Relaxed structures: LiC

The amount of Mg in strained LiC was varied, by putting it in place of one Li atom in cells of 32, 16 and 8 atoms. In each cell the atoms and the lattice normal to the strained plane relaxed.

LiC (Immm), under -1.5% of biaxial strain in the (100) plane, relaxed in PBE+D3(BJ) (VASP):
{"group": "Immm", "cell": {"a": 3.54, "b": 4.757, "c": 5.286}, "sites": [["C", "4g", 0, 0.1321, 0], ["Li", "4j", 0, 0.5, 0.2382]]}

LiC (Immm), under -1.5% of biaxial strain in the (100) plane, relaxed in rSCAN (VASP):
{"group": "Immm", "cell": {"a": 3.619, "b": 4.757, "c": 5.286}, "sites": [["C", "4g", 0, 0.1311, 0], ["Li", "4j", 0, 0.5, 0.2401]]}

LiC (Immm), under -1.5% of biaxial strain in the (100) plane, relaxed in PBE+D3 (CP2K):
{"group": "Immm", "cell": {"a": 3.572, "b": 4.757, "c": 5.286}, "sites": [["C", "4g", 0, 0.1323, 0], ["Li", "4j", 0, 0.5, 0.238]]}

Mg substituting for Li in LiC (Immm), under -1.5% of biaxial strain in the (100) plane, 6.25% Mg, relaxed in PBE (GPAW):
{"group": "Imm2", "cell": {"a": 7.268, "b": 9.513, "c": 10.572}, "sites": [["C", "4d", 0, 0.1828, 0.003], ["C", "4d", 0, 0.1843, 0.5006], ["C", "4d", 0, 0.3155, 0.9964], ["C", "4d", 0, 0.3167, 0.5011], ["C", "8e", 0.2483, 0.0669, 0.2494], ["C", "8e", 0.2494, 0.4338, 0.2501], ["Li", "2a", 0, 0, 0.3874], ["Li", "2a", 0, 0, 0.621], ["Li", "2a", 0, 0, 0.8711], ["Li", "2b", 0, 0.5, 0.118], ["Li", "2b", 0, 0.5, 0.3798], ["Li", "2b", 0, 0.5, 0.6206], ["Li", "2b", 0, 0.5, 0.8762], ["Li", "8e", 0.2463, 0.247, 0.63], ["Li", "8e", 0.2489, 0.2502, 0.37], ["Mg", "2a", 0, 0, 0.1259]]}

Mg substituting for Li in LiC (Immm), under -1.5% of biaxial strain in the (100) plane, 6.25% Mg, relaxed in PBE+D3(BJ) (VASP):
{"group": "Imm2", "cell": {"a": 7.018, "b": 9.513, "c": 10.572}, "sites": [["C", "4d", 0, 0.1831, 0.0024], ["C", "4d", 0, 0.1843, 0.5001], ["C", "4d", 0, 0.3158, 0.997], ["C", "4d", 0, 0.3167, 0.501], ["C", "8e", 0.2492, 0.4338, 0.2498], ["C", "8e", 0.25, 0.4331, 0.7502], ["Li", "2a", 0, 0, 0.388], ["Li", "2a", 0, 0, 0.6194], ["Li", "2a", 0, 0, 0.8716], ["Li", "2b", 0, 0.5, 0.1171], ["Li", "2b", 0, 0.5, 0.381], ["Li", "2b", 0, 0.5, 0.6191], ["Li", "2b", 0, 0.5, 0.8784], ["Li", "8e", 0.2464, 0.2469, 0.6313], ["Li", "8e", 0.2492, 0.2505, 0.3689], ["Mg", "2a", 0, 0, 0.1239]]}

Mg substituting for Li in LiC (Immm), under -1.5% of biaxial strain in the (100) plane, 6.25% Mg, relaxed in rSCAN (VASP):
{"group": "Imm2", "cell": {"a": 7.173, "b": 9.513, "c": 10.572}, "sites": [["C", "4d", 0, 0.1838, 0.001], ["C", "4d", 0, 0.1854, 0.4964], ["C", "4d", 0, 0.3153, 0.0003], ["C", "4d", 0, 0.317, 0.5038], ["C", "8e", 0.2485, 0.4336, 0.7494], ["C", "8e", 0.2495, 0.0657, 0.7499], ["Li", "2a", 0, 0, 0.1202], ["Li", "2a", 0, 0, 0.3766], ["Li", "2a", 0, 0, 0.6177], ["Li", "2a", 0, 0, 0.8801], ["Li", "2b", 0, 0.5, 0.1204], ["Li", "2b", 0, 0.5, 0.3712], ["Li", "2b", 0, 0.5, 0.8875], ["Li", "8e", 0.2457, 0.2529, 0.1303], ["Li", "8e", 0.2485, 0.2499, 0.8698], ["Mg", "2b", 0, 0.5, 0.6256]]}

Mg substituting for Li in LiC (Immm), under -1.5% of biaxial strain in the (100) plane, 6.25% Mg, relaxed in PBE+D3 (CP2K):
{"group": "Imm2", "cell": {"a": 7.071, "b": 9.513, "c": 10.572}, "sites": [["C", "4d", 0, 0.1839, 0.4996], ["C", "4d", 0, 0.1841, 0.9995], ["C", "4d", 0, 0.3168, 0.9987], ["C", "4d", 0, 0.317, 0.5026], ["C", "8e", 0.2491, 0.4336, 0.2499], ["C", "8e", 0.2496, 0.433, 0.7496], ["Li", "2a", 0, 0, 0.1111], ["Li", "2a", 0, 0, 0.6298], ["Li", "2a", 0, 0, 0.8803], ["Li", "2b", 0, 0.5, 0.1186], ["Li", "2b", 0, 0.5, 0.3825], ["Li", "2b", 0, 0.5, 0.6213], ["Li", "2b", 0, 0.5, 0.8807], ["Li", "8e", 0.2461, 0.2458, 0.8686], ["Li", "8e", 0.2499, 0.2504, 0.1311], ["Mg", "2a", 0, 0, 0.3781]]}

Mg substituting for Li in LiC (Immm), under -1.5% of biaxial strain in the (100) plane, 12.5% Mg, relaxed in PBE (GPAW):
16
Lattice="0 -4.7566 -3.6009 0 4.7566 -3.6009 5.2858 0 -3.6009" pbc="T T T"
Mg 3.96 0 -9.002
C 5.28 -4.118 -7.191
Li 4.026 -2.378 -7.202
C 5.28 -0.638 -7.213
C 5.28 0.638 -7.213
Li 4.026 2.378 -7.202
C 5.28 4.118 -7.191
C 2.665 -3.017 -5.401
C 2.635 -1.752 -5.401
Li 1.436 0 -5.401
Li 3.92 0 -5.401
C 2.635 1.752 -5.401
C 2.665 3.017 -5.401
Li 1.262 -2.378 -3.601
Li 1.262 2.378 -3.601
Li 1.251 0 -1.8

Mg substituting for Li in LiC (Immm), under -1.5% of biaxial strain in the (100) plane, 12.5% Mg, relaxed in PBE+D3(BJ) (VASP):
16
Lattice="0 -4.7566 -3.481 0 4.7566 -3.481 5.2858 0 -3.481" pbc="T T T"
Mg 3.937 0 -8.702
C 5.284 -4.118 -6.96
Li 4.039 -2.378 -6.962
C 5.284 -0.639 -6.964
C 5.284 0.639 -6.964
Li 4.039 2.378 -6.962
C 5.284 4.118 -6.96
C 2.659 -3.011 -5.221
C 2.635 -1.746 -5.221
Li 1.442 0 -5.221
Li 3.904 0 -5.221
C 2.635 1.746 -5.221
C 2.659 3.011 -5.221
Li 1.253 -2.378 -3.481
Li 1.253 2.378 -3.481
Li 1.266 0 -1.74

Mg substituting for Li in LiC (Immm), under -1.5% of biaxial strain in the (100) plane, 12.5% Mg, relaxed in rSCAN (VASP):
16
Lattice="0 -4.7566 -3.5543 0 4.7566 -3.5543 5.2858 0 -3.5543" pbc="T T T"
Mg 3.956 0 -8.886
C 5.278 -4.123 -7.099
Li 4.032 -2.378 -7.109
C 5.278 -0.634 -7.118
C 5.278 0.634 -7.118
Li 4.032 2.378 -7.109
C 5.278 4.123 -7.099
C 2.672 -3.013 -5.331
C 2.634 -1.758 -5.331
Li 1.436 0 -5.332
Li 3.916 0 -5.331
C 2.634 1.758 -5.331
C 2.672 3.013 -5.331
Li 1.258 -2.378 -3.554
Li 1.258 2.378 -3.554
Li 1.249 0 -1.777

Mg substituting for Li in LiC (Immm), under -1.5% of biaxial strain in the (100) plane, 12.5% Mg, relaxed in PBE+D3 (CP2K):
16
Lattice="0 -4.7566 -3.5054 0 4.7566 -3.5054 5.2858 0 -3.5054" pbc="T T T"
Mg 3.926 0 -8.764
Li 4.041 -2.378 -7.011
Li 4.041 2.378 -7.011
C 2.647 -3.002 -5.258
C 2.639 -1.734 -5.258
Li 1.45 0 -5.258
Li 3.911 0 -5.258
C 2.639 1.734 -5.258
C 2.647 3.002 -5.258
C 0.004 -4.117 -3.506
Li 1.255 -2.378 -3.505
C 0.004 -0.64 -3.505
C 0.004 0.64 -3.505
Li 1.255 2.378 -3.505
C 0.004 4.117 -3.506
Li 1.251 0 -1.753

Mg substituting for Li in LiC (Immm), under -1.5% of biaxial strain in the (100) plane, 25% Mg, relaxed in PBE (GPAW):
8
Lattice="0 0 -3.5535 0 -4.7566 0 -5.2858 0 0" pbc="T T T"
C -2.633 -3.016 -1.777
C -2.633 -1.74 -1.777
Li -3.951 0 -1.777
Mg -1.34 0 -1.777
C -0.007 -4.109 0
Li -4.015 -2.378 0
Li -1.272 -2.378 0
C -0.007 -0.648 0

Mg substituting for Li in LiC (Immm), under -1.5% of biaxial strain in the (100) plane, 25% Mg, relaxed in PBE+D3(BJ) (VASP):
8
Lattice="0 0 -3.443 0 -4.7566 0 -5.2858 0 0" pbc="T T T"
C -2.639 -3.016 -1.721
C -2.639 -1.74 -1.721
Li -3.948 0 -1.721
Mg -1.359 0 -1.721
C -5.282 -4.108 0
Li -4.025 -2.378 0
Li -1.255 -2.378 0
C -5.282 -0.648 0

Mg substituting for Li in LiC (Immm), under -1.5% of biaxial strain in the (100) plane, 25% Mg, relaxed in rSCAN (VASP):
8
Lattice="0 0 -3.508 0 -4.7566 0 -5.2858 0 0" pbc="T T T"
C -2.627 -3.011 -1.754
C -2.627 -1.745 -1.754
Li -3.958 0 -1.754
Mg -1.342 0 -1.754
C -0.011 -4.113 0
Li -4.021 -2.378 0
Li -1.26 -2.378 0
C -0.011 -0.644 0

Mg substituting for Li in LiC (Immm), under -1.5% of biaxial strain in the (100) plane, 25% Mg, relaxed in PBE+D3 (CP2K):
8
Lattice="0 0 -3.4793 0 -4.7566 0 -5.2858 0 0" pbc="T T T"
C -2.651 -3.018 -1.74
C -2.651 -1.738 -1.74
Li -3.942 0 -1.74
Mg -1.359 0 -1.74
C -5.271 -4.107 0
Li -4.024 -2.378 0
Li -1.259 -2.378 0
C -5.271 -0.649 0
